Relaxed structures: Hf2V3Rh

Biaxial strain was applied to Hf2V3Rh in the (0001) plane. Positive strain is tensile. Indices refer to the conventional cell of the ordered crystal (R-3m). On the cubic axes of the simpler crystal in which V and Rh aren't told apart, (0001) is of the type {111}. The atoms and the rest of the lattice relaxed, so that the only stress is the imposed one.

Hf2V3Rh (R-3m), relaxed in PBEsol:
{"group": "R-3m", "cell": {"a": 5.076, "c": 12.697}, "sites": [["Hf", "6c", 0, 0, 0.3749], ["Rh", "3a", 0, 0, 0], ["V", "9d", 0, 0.5, 0.5]]}

Hf2V3Rh (R-3m), relaxed in r2SCAN+SOC:
{"group": "R-3m", "cell": {"a": 5.128, "c": 12.717}, "sites": [["Hf", "6c", 0, 0, 0.3752], ["Rh", "3a", 0, 0, 0], ["V", "9d", 0, 0.5, 0.5]]}

Hf2V3Rh (R-3m), relaxed in HSE06:
{"group": "R-3m", "cell": {"a": 5.137, "c": 12.625}, "sites": [["Hf", "6c", 0, 0, 0.3754], ["Rh", "3a", 0, 0, 0], ["V", "9d", 0, 0.5, 0.5]]}

Hf2V3Rh (R-3m), -1% biaxial strain in the (0001) plane, relaxed in r2SCAN:
{"group": "R-3m", "cell": {"a": 5.081, "c": 12.841}, "sites": [["Hf", "6c", 0, 0, 0.3751], ["Rh", "3a", 0, 0, 0], ["V", "9d", 0, 0.5, 0.5]]}

Hf2V3Rh (R-3m), -1% biaxial strain in the (0001) plane, relaxed in PBEsol:
{"group": "R-3m", "cell": {"a": 5.026, "c": 12.833}, "sites": [["Hf", "6c", 0, 0, 0.3749], ["Rh", "3a", 0, 0, 0], ["V", "9d", 0, 0.5, 0.5]]}

Hf2V3Rh (R-3m), -1% biaxial strain in the (0001) plane, relaxed in r2SCAN+SOC:
{"group": "R-3m", "cell": {"a": 5.077, "c": 12.846}, "sites": [["Hf", "6c", 0, 0, 0.3752], ["Rh", "3a", 0, 0, 0], ["V", "9d", 0, 0.5, 0.5]]}

Hf2V3Rh (R-3m), -1% biaxial strain in the (0001) plane, relaxed in HSE06:
{"group": "R-3m", "cell": {"a": 5.085, "c": 12.746}, "sites": [["Hf", "6c", 0, 0, 0.3753], ["Rh", "3a", 0, 0, 0], ["V", "9d", 0, 0.5, 0.5]]}

Hf2V3Rh (R-3m), -0.5% biaxial strain in the (0001) plane, relaxed in r2SCAN:
{"group": "R-3m", "cell": {"a": 5.107, "c": 12.777}, "sites": [["Hf", "6c", 0, 0, 0.3751], ["Rh", "3a", 0, 0, 0], ["V", "9d", 0, 0.5, 0.5]]}

Hf2V3Rh (R-3m), -0.5% biaxial strain in the (0001) plane, relaxed in PBEsol:
{"group": "R-3m", "cell": {"a": 5.051, "c": 12.765}, "sites": [["Hf", "6c", 0, 0, 0.3749], ["Rh", "3a", 0, 0, 0], ["V", "9d", 0, 0.5, 0.5]]}

Hf2V3Rh (R-3m), -0.5% biaxial strain in the (0001) plane, relaxed in r2SCAN+SOC:
{"group": "R-3m", "cell": {"a": 5.102, "c": 12.782}, "sites": [["Hf", "6c", 0, 0, 0.3752], ["Rh", "3a", 0, 0, 0], ["V", "9d", 0, 0.5, 0.5]]}

Hf2V3Rh (R-3m), -0.5% biaxial strain in the (0001) plane, relaxed in HSE06:
{"group": "R-3m", "cell": {"a": 5.111, "c": 12.685}, "sites": [["Hf", "6c", 0, 0, 0.3753], ["Rh", "3a", 0, 0, 0], ["V", "9d", 0, 0.5, 0.5]]}

Hf2V3Rh (R-3m), +0.5% biaxial strain in the (0001) plane, relaxed in r2SCAN:
{"group": "R-3m", "cell": {"a": 5.158, "c": 12.65}, "sites": [["Hf", "6c", 0, 0, 0.3751], ["Rh", "3a", 0, 0, 0], ["V", "9d", 0, 0.5, 0.5]]}

Hf2V3Rh (R-3m), +0.5% biaxial strain in the (0001) plane, relaxed in PBEsol:
{"group": "R-3m", "cell": {"a": 5.102, "c": 12.629}, "sites": [["Hf", "6c", 0, 0, 0.3749], ["Rh", "3a", 0, 0, 0], ["V", "9d", 0, 0.5, 0.5]]}

Hf2V3Rh (R-3m), +0.5% biaxial strain in the (0001) plane, relaxed in r2SCAN+SOC:
{"group": "R-3m", "cell": {"a": 5.154, "c": 12.653}, "sites": [["Hf", "6c", 0, 0, 0.3752], ["Rh", "3a", 0, 0, 0], ["V", "9d", 0, 0.5, 0.5]]}

Hf2V3Rh (R-3m), +0.5% biaxial strain in the (0001) plane, relaxed in HSE06:
{"group": "R-3m", "cell": {"a": 5.162, "c": 12.567}, "sites": [["Hf", "6c", 0, 0, 0.3754], ["Rh", "3a", 0, 0, 0], ["V", "9d", 0, 0.5, 0.5]]}

Hf2V3Rh (R-3m), +1% biaxial strain in the (0001) plane, relaxed in r2SCAN:
{"group": "R-3m", "cell": {"a": 5.184, "c": 12.587}, "sites": [["Hf", "6c", 0, 0, 0.3751], ["Rh", "3a", 0, 0, 0], ["V", "9d", 0, 0.5, 0.5]]}

Hf2V3Rh (R-3m), +1% biaxial strain in the (0001) plane, relaxed in PBEsol:
{"group": "R-3m", "cell": {"a": 5.127, "c": 12.562}, "sites": [["Hf", "6c", 0, 0, 0.3749], ["Rh", "3a", 0, 0, 0], ["V", "9d", 0, 0.5, 0.5]]}

Hf2V3Rh (R-3m), +1% biaxial strain in the (0001) plane, relaxed in r2SCAN+SOC:
{"group": "R-3m", "cell": {"a": 5.179, "c": 12.589}, "sites": [["Hf", "6c", 0, 0, 0.3752], ["Rh", "3a", 0, 0, 0], ["V", "9d", 0, 0.5, 0.5]]}

Hf2V3Rh (R-3m), +1% biaxial strain in the (0001) plane, relaxed in HSE06:
{"group": "R-3m", "cell": {"a": 5.188, "c": 12.509}, "sites": [["Hf", "6c", 0, 0, 0.3754], ["Rh", "3a", 0, 0, 0], ["V", "9d", 0, 0.5, 0.5]]}

Hf2V3Rh (R-3m), +1% biaxial strain in the (0001) plane, other dimensions held, relaxed in r2SCAN:
{"group": "R-3m", "cell": {"a": 5.184, "c": 12.713}, "sites": [["Hf", "6c", 0, 0, 0.3752], ["Rh", "3a", 0, 0, 0], ["V", "9d", 0, 0.5, 0.5]]}

Hf2V3Rh (R-3m), +1% biaxial strain in the (0001) plane, other dimensions held, relaxed in PBEsol:
{"group": "R-3m", "cell": {"a": 5.127, "c": 12.697}, "sites": [["Hf", "6c", 0, 0, 0.3749], ["Rh", "3a", 0, 0, 0], ["V", "9d", 0, 0.5, 0.5]]}

Hf2V3Rh (R-3m), +1% biaxial strain in the (0001) plane, other dimensions held, relaxed in r2SCAN+SOC:
{"group": "R-3m", "cell": {"a": 5.179, "c": 12.717}, "sites": [["Hf", "6c", 0, 0, 0.3752], ["Rh", "3a", 0, 0, 0], ["V", "9d", 0, 0.5, 0.5]]}

Hf2V3Rh (R-3m), +1% biaxial strain in the (0001) plane, other dimensions held, relaxed in HSE06:
{"group": "R-3m", "cell": {"a": 5.188, "c": 12.626}, "sites": [["Hf", "6c", 0, 0, 0.3755], ["Rh", "3a", 0, 0, 0], ["V", "9d", 0, 0.5, 0.5]]}
